Sr2SnPbO6 (I4/m)

Sr2SnPbO6 was built from Sr2ZrTiO6 (Pmm2; itself made from PbTiO3 by substitution) by replacing Zr by Sn, then replacing Ti by Pb, then relaxing it anew from a structure of space group I4/m.

How was it computed?
Structure relaxed by PBEsol in the program VASP. Also run on that structure: r2SCAN (VASP). Relaxed separately: the machine-learned potential SevenNet-0.

Computing times, on virtual CPUs of a shared server
Method | k-points | One run
PBEsol (VASP) | 6×6×6 | 3.2 min on 2 CPUs
r2SCAN (VASP) | 6×6×6 | 4.3 min on 2 CPUs
SevenNet-0 | n/a | under 1 s on 1 CPU
One run is the wall time to compute the 10-atom cell from scratch, at fixed geometry with those k-points, plus any analysis of its bands, orbitals and charges, which differs between methods.

A machine-learned potential finds that this structure, once disturbed, distorts and gains at least 15 meV per atom. Spin-orbit coupling is left out of the properties listed below, though the crystal holds Pb.

Where are the atoms?
The crystal is tetragonal (I4/m). Its primitive cell in fractional coordinates:
a, b, c = 5.868, 5.868, 5.868 Å; α, β, γ = 121.29°, 121.29°, 87.78°
O 0.7442 0.7442 0
O 0.2558 0.2558 0
O 0.3242 0.812 0.1362
O 0.6758 0.188 0.8638
O 0.812 0.6758 0.4878
O 0.188 0.3242 0.5122
Pb 0 0 0
Sr 0.25 0.75 0.5
Sr 0.75 0.25 0.5
Sn 0.5 0.5 0

Sr has 8 O at 2.58 to 2.88 Å; Sn has 6 O at 2.06 to 2.07 Å; Pb has 6 O at 2.16 Å.

What is known of its stability?
At 0 K, SevenNet-0 finds it unstable, with imaginary vibration at the zone centre (down to 109i cm⁻¹).

What does the calculation predict?
Property | Method and value
Band gap (eV) | PBEsol gives 0.93, r2SCAN gives 1.33
Formation energy (eV/atom) | PBEsol gives −2.065, SevenNet-0 gives −1.983
Volume per atom (Å³) | PBEsol gives 14.00, SevenNet-0 gives 14.59
Harmonic-mean electron mass (m_e) | PBEsol gives 0.264, r2SCAN gives 0.285

In PBEsol the gap is nearly direct; the valence edge is mainly O p.